Relaxed structures: VW2Ge3Si3

In VW2Ge3Si3, every V atom was replaced by Co, Nb, Hf or Ta. Each began in the structure of VW2Ge3Si3, and the atoms and the lattice relaxed within its symmetry.

VW2Ge3Si3 (I4mm), relaxed in optB88-vdW (VASP):
{"group": "I4mm", "cell": {"a": 3.281, "c": 24.329}, "sites": [["Ge", "2a", 0, 0, 0.4421], ["Ge", "2a", 0, 0, 0.5556], ["Ge", "2a", 0, 0, 0.7801], ["Si", "2a", 0, 0, 0.1147], ["Si", "2a", 0, 0, 0.2216], ["Si", "2a", 0, 0, 0.8847], ["V", "2a", 0, 0, 0.3337], ["W", "2a", 0, 0, 0.0005], ["W", "2a", 0, 0, 0.6672]]}

CoW2Ge3Si3 (I4mm), relaxed in PBEsol (Quantum ESPRESSO):
{"group": "I4mm", "cell": {"a": 3.246, "c": 23.231}, "sites": [["Co", "2a", 0, 0, 0.3334], ["Ge", "2a", 0, 0, 0.4386], ["Ge", "2a", 0, 0, 0.555], ["Ge", "2a", 0, 0, 0.7829], ["Si", "2a", 0, 0, 0.1142], ["Si", "2a", 0, 0, 0.2253], ["Si", "2a", 0, 0, 0.8834], ["W", "2a", 0, 0, 0.67], ["W", "2a", 0, 0, 0.9972]]}

CoW2Ge3Si3 (I4mm), relaxed in optB88-vdW (VASP):
{"group": "I4mm", "cell": {"a": 3.302, "c": 23.593}, "sites": [["Co", "2a", 0, 0, 0.3337], ["Ge", "2a", 0, 0, 0.439], ["Ge", "2a", 0, 0, 0.5548], ["Ge", "2a", 0, 0, 0.7829], ["Si", "2a", 0, 0, 0.1147], ["Si", "2a", 0, 0, 0.2244], ["Si", "2a", 0, 0, 0.8833], ["W", "2a", 0, 0, 0.6698], ["W", "2a", 0, 0, 0.9974]]}

NbW2Ge3Si3 (I4mm), relaxed in PBEsol (Quantum ESPRESSO):
{"group": "I4mm", "cell": {"a": 3.268, "c": 24.336}, "sites": [["Ge", "2a", 0, 0, 0.4451], ["Ge", "2a", 0, 0, 0.5562], ["Ge", "2a", 0, 0, 0.7764], ["Nb", "2a", 0, 0, 0.3336], ["Si", "2a", 0, 0, 0.1133], ["Si", "2a", 0, 0, 0.2192], ["Si", "2a", 0, 0, 0.8887], ["W", "2a", 0, 0, 0.0019], ["W", "2a", 0, 0, 0.6656]]}

NbW2Ge3Si3 (I4mm), relaxed in optB88-vdW (VASP):
{"group": "I4mm", "cell": {"a": 3.322, "c": 24.702}, "sites": [["Ge", "2a", 0, 0, 0.4456], ["Ge", "2a", 0, 0, 0.5561], ["Ge", "2a", 0, 0, 0.7764], ["Nb", "2a", 0, 0, 0.3338], ["Si", "2a", 0, 0, 0.1139], ["Si", "2a", 0, 0, 0.2182], ["Si", "2a", 0, 0, 0.8882], ["W", "2a", 0, 0, 0.0022], ["W", "2a", 0, 0, 0.6655]]}

HfW2Ge3Si3 (I4mm), relaxed in PBEsol (Quantum ESPRESSO):
{"group": "I4mm", "cell": {"a": 3.27, "c": 24.983}, "sites": [["Ge", "2a", 0, 0, 0.4482], ["Ge", "2a", 0, 0, 0.5566], ["Ge", "2a", 0, 0, 0.7702], ["Hf", "2a", 0, 0, 0.3338], ["Si", "2a", 0, 0, 0.1124], ["Si", "2a", 0, 0, 0.2157], ["Si", "2a", 0, 0, 0.896], ["W", "2a", 0, 0, 0.0036], ["W", "2a", 0, 0, 0.6635]]}

HfW2Ge3Si3 (I4mm), relaxed in optB88-vdW (VASP):
{"group": "I4mm", "cell": {"a": 3.324, "c": 25.336}, "sites": [["Ge", "2a", 0, 0, 0.4484], ["Ge", "2a", 0, 0, 0.5563], ["Ge", "2a", 0, 0, 0.7706], ["Hf", "2a", 0, 0, 0.3342], ["Si", "2a", 0, 0, 0.113], ["Si", "2a", 0, 0, 0.2149], ["Si", "2a", 0, 0, 0.8955], ["W", "2a", 0, 0, 0.0036], ["W", "2a", 0, 0, 0.6636]]}

TaW2Ge3Si3 (I4mm), relaxed in PBEsol (Quantum ESPRESSO):
{"group": "I4mm", "cell": {"a": 3.269, "c": 24.297}, "sites": [["Ge", "2a", 0, 0, 0.4453], ["Ge", "2a", 0, 0, 0.5562], ["Ge", "2a", 0, 0, 0.7763], ["Si", "2a", 0, 0, 0.1132], ["Si", "2a", 0, 0, 0.2191], ["Si", "2a", 0, 0, 0.8888], ["Ta", "2a", 0, 0, 0.3336], ["W", "2a", 0, 0, 0.0017], ["W", "2a", 0, 0, 0.6657]]}

TaW2Ge3Si3 (I4mm), relaxed in optB88-vdW (VASP):
{"group": "I4mm", "cell": {"a": 3.322, "c": 24.649}, "sites": [["Ge", "2a", 0, 0, 0.4456], ["Ge", "2a", 0, 0, 0.5561], ["Ge", "2a", 0, 0, 0.7765], ["Si", "2a", 0, 0, 0.1139], ["Si", "2a", 0, 0, 0.2183], ["Si", "2a", 0, 0, 0.888], ["Ta", "2a", 0, 0, 0.3338], ["W", "2a", 0, 0, 0.0019], ["W", "2a", 0, 0, 0.6658]]}

HfW2Ge3Si3 (I4mm), held on the lattice of VW2Ge3Si3, relaxed in r2SCAN (VASP):
{"group": "I4mm", "cell": {"a": 3.243, "c": 23.959}, "sites": [["Ge", "2a", 0, 0, 0.4469], ["Ge", "2a", 0, 0, 0.5566], ["Ge", "2a", 0, 0, 0.7718], ["Hf", "2a", 0, 0, 0.3334], ["Si", "2a", 0, 0, 0.1124], ["Si", "2a", 0, 0, 0.2171], ["Si", "2a", 0, 0, 0.8946], ["W", "2a", 0, 0, 0.0031], ["W", "2a", 0, 0, 0.6641]]}

HfW2Ge3Si3 (I4mm), held on the lattice of VW2Ge3Si3, relaxed in PBEsol (Quantum ESPRESSO):
{"group": "I4mm", "cell": {"a": 3.227, "c": 23.954}, "sites": [["Ge", "2a", 0, 0, 0.4467], ["Ge", "2a", 0, 0, 0.5567], ["Ge", "2a", 0, 0, 0.7721], ["Hf", "2a", 0, 0, 0.3334], ["Si", "2a", 0, 0, 0.1123], ["Si", "2a", 0, 0, 0.2176], ["Si", "2a", 0, 0, 0.8942], ["W", "2a", 0, 0, 0.003], ["W", "2a", 0, 0, 0.6642]]}

HfW2Ge3Si3 (I4mm), held on the lattice of VW2Ge3Si3, relaxed in optB88-vdW (VASP):
{"group": "I4mm", "cell": {"a": 3.281, "c": 24.328}, "sites": [["Ge", "2a", 0, 0, 0.4469], ["Ge", "2a", 0, 0, 0.5566], ["Ge", "2a", 0, 0, 0.7722], ["Hf", "2a", 0, 0, 0.3336], ["Si", "2a", 0, 0, 0.1128], ["Si", "2a", 0, 0, 0.2169], ["Si", "2a", 0, 0, 0.8938], ["W", "2a", 0, 0, 0.0031], ["W", "2a", 0, 0, 0.6641]]}
